Relaxed structures: Ti6Al2N

In Ti6Al2N, every N atom was replaced by C or O. Each began in the structure of Ti6Al2N, and the atoms and the lattice relaxed within its symmetry.

Ti6Al2N (Fm-3m), relaxed in LDA (Quantum ESPRESSO):
{"group": "Fm-3m", "cell": {"a": 8.024}, "sites": [["Al", "8c", 0.25, 0.25, 0.25], ["N", "4a", 0, 0, 0], ["Ti", "24e", 0, 0, 0.2556]]}

Ti6Al2N (Fm-3m), relaxed in MS-PBEl (VASP):
{"group": "Fm-3m", "cell": {"a": 8.195}, "sites": [["Al", "8c", 0.25, 0.25, 0.25], ["N", "4a", 0, 0, 0], ["Ti", "24e", 0, 0, 0.2566]]}

Ti6Al2N (Fm-3m), relaxed in r2SCAN+D3(BJ) (our DFT code):
{"group": "Fm-3m", "cell": {"a": 8.112}, "sites": [["Al", "8c", 0.25, 0.25, 0.25], ["N", "4a", 0, 0, 0], ["Ti", "24e", 0, 0, 0.256]]}

Ti6Al2N (Fm-3m), relaxed in HSE06 (our DFT code):
{"group": "Fm-3m", "cell": {"a": 8.131}, "sites": [["Al", "8c", 0.25, 0.25, 0.25], ["N", "4a", 0, 0, 0], ["Ti", "24e", 0, 0, 0.2564]]}

Ti6Al2C (Fm-3m), spin-polarized, relaxed in LDA (Quantum ESPRESSO) (doubtful):
{"group": "Fm-3m", "cell": {"a": 8.08}, "sites": [["Al", "8c", 0.25, 0.25, 0.25], ["C", "4a", 0, 0, 0], ["Ti", "24e", 0, 0, 0.2559]]}

Ti6Al2C (Fm-3m), spin-polarized, relaxed in MS-PBEl (VASP):
{"group": "Fm-3m", "cell": {"a": 8.261}, "sites": [["Al", "8c", 0.25, 0.25, 0.25], ["C", "4a", 0, 0, 0], ["Ti", "24e", 0, 0, 0.2557]]}

Ti6Al2C (Fm-3m), spin-polarized, relaxed in r2SCAN+D3(BJ) (our DFT code):
{"group": "Fm-3m", "cell": {"a": 8.176}, "sites": [["Al", "8c", 0.25, 0.25, 0.25], ["C", "4a", 0, 0, 0], ["Ti", "24e", 0, 0, 0.2554]]}

Ti6Al2C (Fm-3m), spin-polarized, relaxed in HSE06 (our DFT code):
{"group": "Fm-3m", "cell": {"a": 8.201}, "sites": [["Al", "8c", 0.25, 0.25, 0.25], ["C", "4a", 0, 0, 0], ["Ti", "24e", 0, 0, 0.2543]]}

Ti6Al2O (Fm-3m), relaxed in MS-PBEl (VASP):
{"group": "Fm-3m", "cell": {"a": 8.184}, "sites": [["Al", "8c", 0.25, 0.25, 0.25], ["O", "4a", 0, 0, 0], ["Ti", "24e", 0, 0, 0.2597]]}

Ti6Al2O (Fm-3m), relaxed in r2SCAN+D3(BJ) (our DFT code):
{"group": "Fm-3m", "cell": {"a": 8.092}, "sites": [["Al", "8c", 0.25, 0.25, 0.25], ["O", "4a", 0, 0, 0], ["Ti", "24e", 0, 0, 0.2594]]}
